Relaxed structures: IrB2

In IrB2, every Ir atom was replaced by Rh or Pt. Each began in the structure of IrB2, and the atoms and the lattice relaxed within its symmetry.

IrB2 (Pmmn), relaxed in AM05 (VASP):
{"group": "Pmmn", "origin": 2, "cell": {"a": 3.119, "b": 4.509, "c": 4.003}, "sites": [["B", "4e", 0.25, 0.0491, 0.6494], ["Ir", "2a", 0.25, 0.25, 0.1623]]}

IrB2 (Pmmn), relaxed in rSCAN (VASP):
{"group": "Pmmn", "origin": 2, "cell": {"a": 3.147, "b": 4.528, "c": 4.024}, "sites": [["B", "4e", 0.25, 0.051, 0.6507], ["Ir", "2a", 0.25, 0.25, 0.1652]]}

IrB2 (Pmmn), relaxed in LDA (SIESTA):
{"group": "Pmmn", "origin": 2, "cell": {"a": 3.116, "b": 4.488, "c": 3.984}, "sites": [["B", "4e", 0.25, 0.0483, 0.6514], ["Ir", "2a", 0.25, 0.25, 0.1637]]}

RhB2 (Pmmn), relaxed in AM05 (VASP):
{"group": "Pmmn", "origin": 2, "cell": {"a": 2.952, "b": 4.585, "c": 3.991}, "sites": [["B", "4e", 0.25, 0.055, 0.6401], ["Rh", "2a", 0.25, 0.25, 0.1532]]}

RhB2 (Pmmn), relaxed in TM (VASP):
{"group": "Pmmn", "origin": 2, "cell": {"a": 2.928, "b": 4.615, "c": 4.02}, "sites": [["B", "4e", 0.25, 0.0571, 0.6373], ["Rh", "2a", 0.25, 0.25, 0.1504]]}

RhB2 (Pmmn), relaxed in rSCAN (VASP):
{"group": "Pmmn", "origin": 2, "cell": {"a": 2.979, "b": 4.603, "c": 4.016}, "sites": [["B", "4e", 0.25, 0.0566, 0.6396], ["Rh", "2a", 0.25, 0.25, 0.1551]]}

RhB2 (Pmmn), relaxed in LDA (SIESTA):
{"group": "Pmmn", "origin": 2, "cell": {"a": 2.953, "b": 4.568, "c": 3.98}, "sites": [["B", "4e", 0.25, 0.0542, 0.6424], ["Rh", "2a", 0.25, 0.25, 0.1545]]}

PtB2 (Pmmn), unstable to distortion according to a learned potential, relaxed in AM05 (VASP):
{"group": "Pmmn", "origin": 2, "cell": {"a": 3.043, "b": 4.779, "c": 4.021}, "sites": [["B", "4e", 0.25, 0.0617, 0.6472], ["Pt", "2a", 0.25, 0.25, 0.1564]]}

PtB2 (Pmmn), unstable to distortion according to a learned potential, relaxed in TM (VASP):
{"group": "Pmmn", "origin": 2, "cell": {"a": 2.998, "b": 4.782, "c": 4.063}, "sites": [["B", "4e", 0.25, 0.0639, 0.6397], ["Pt", "2a", 0.25, 0.25, 0.1507]]}

PtB2 (Pmmn), unstable to distortion according to a learned potential, relaxed in rSCAN (VASP):
{"group": "Pmmn", "origin": 2, "cell": {"a": 3.07, "b": 4.801, "c": 4.051}, "sites": [["B", "4e", 0.25, 0.0642, 0.6456], ["Pt", "2a", 0.25, 0.25, 0.157]]}

PtB2 (Pmmn), unstable to distortion according to a learned potential, relaxed in LDA (SIESTA):
{"group": "Pmmn", "origin": 2, "cell": {"a": 3.041, "b": 4.776, "c": 4.001}, "sites": [["B", "4e", 0.25, 0.061, 0.6508], ["Pt", "2a", 0.25, 0.25, 0.1584]]}
